Relaxed structures: Ni7Si4

Biaxial strain was applied to Ni7Si4 in the (0001) plane. Positive strain is tensile. The atoms and the rest of the lattice relaxed, so that the only stress is the imposed one.

Ni7Si4 (P-6m2), relaxed in PBEsol (VASP):
{"group": "P-6m2", "cell": {"a": 3.822, "c": 9.697}, "sites": [["Ni", "1f", "2/3", "1/3", 0.5], ["Ni", "2g", 0, 0, 0.1205], ["Ni", "2g", 0, 0, 0.373], ["Ni", "2h", "1/3", "2/3", 0.244], ["Si", "1c", "1/3", "2/3", 0], ["Si", "1d", "1/3", "2/3", 0.5], ["Si", "2i", "2/3", "1/3", 0.2428]]}

Ni7Si4 (P-6m2), -1.5% biaxial strain in the (0001) plane, relaxed in PBEsol (VASP):
{"group": "P-6m2", "cell": {"a": 3.764, "c": 9.798}, "sites": [["Ni", "1f", "2/3", "1/3", 0.5], ["Ni", "2g", 0, 0, 0.1195], ["Ni", "2g", 0, 0, 0.3726], ["Ni", "2h", "1/3", "2/3", 0.2438], ["Si", "1c", "1/3", "2/3", 0], ["Si", "1d", "1/3", "2/3", 0.5], ["Si", "2i", "2/3", "1/3", 0.2434]]}

Ni7Si4 (P-6m2), +1.5% biaxial strain in the (0001) plane, relaxed in PBEsol (VASP):
{"group": "P-6m2", "cell": {"a": 3.879, "c": 9.615}, "sites": [["Ni", "1f", "2/3", "1/3", 0.5], ["Ni", "2g", 0, 0, 0.1213], ["Ni", "2g", 0, 0, 0.3734], ["Ni", "2h", "1/3", "2/3", 0.2442], ["Si", "1c", "1/3", "2/3", 0], ["Si", "1d", "1/3", "2/3", 0.5], ["Si", "2i", "2/3", "1/3", 0.2424]]}

Ni7Si4 (P-6m2), +3% biaxial strain in the (0001) plane, relaxed in PBEsol (VASP):
{"group": "P-6m2", "cell": {"a": 3.936, "c": 9.546}, "sites": [["Ni", "1f", "2/3", "1/3", 0.5], ["Ni", "2g", 0, 0, 0.122], ["Ni", "2g", 0, 0, 0.3737], ["Ni", "2h", "1/3", "2/3", 0.2443], ["Si", "1c", "1/3", "2/3", 0], ["Si", "1d", "1/3", "2/3", 0.5], ["Si", "2i", "2/3", "1/3", 0.2423]]}

Ni7Si4 (P-6m2), +3% biaxial strain in the (0001) plane, other dimensions held, relaxed in PBEsol (VASP):
{"group": "P-6m2", "cell": {"a": 3.936, "c": 9.697}, "sites": [["Ni", "1f", "2/3", "1/3", 0.5], ["Ni", "2g", 0, 0, 0.1217], ["Ni", "2g", 0, 0, 0.3735], ["Ni", "2h", "1/3", "2/3", 0.2435], ["Si", "1c", "1/3", "2/3", 0], ["Si", "1d", "1/3", "2/3", 0.5], ["Si", "2i", "2/3", "1/3", 0.2447]]}
